Relaxed structures: In2GeSiO7

In In2GeSiO7, every Ge atom was replaced by Sn or Hf. Each began in the structure of In2GeSiO7, and the atoms and the lattice relaxed within its symmetry.

In2HfSiO7 (Cm), held on the lattice of In2GeSiO7, relaxed in PBEsol (VASP):
{"group": "Cm", "cell": {"a": 6.6, "b": 8.77, "c": 4.848, "beta": 102.0}, "sites": [["Hf", "2a", 0.2536, 0, 0.4011], ["In", "4b", 0.0061, 0.3016, 0.9943], ["O", "2a", 0.0664, 0.5, 0.3205], ["O", "2a", 0.3744, 0, 0.7981], ["O", "2a", 0.4673, 0.5, 0.4303], ["O", "4b", 0.2596, 0.1987, 0.224], ["O", "4b", 0.2679, 0.3459, 0.7681], ["Si", "2a", 0.271, 0.5, 0.5772]]}
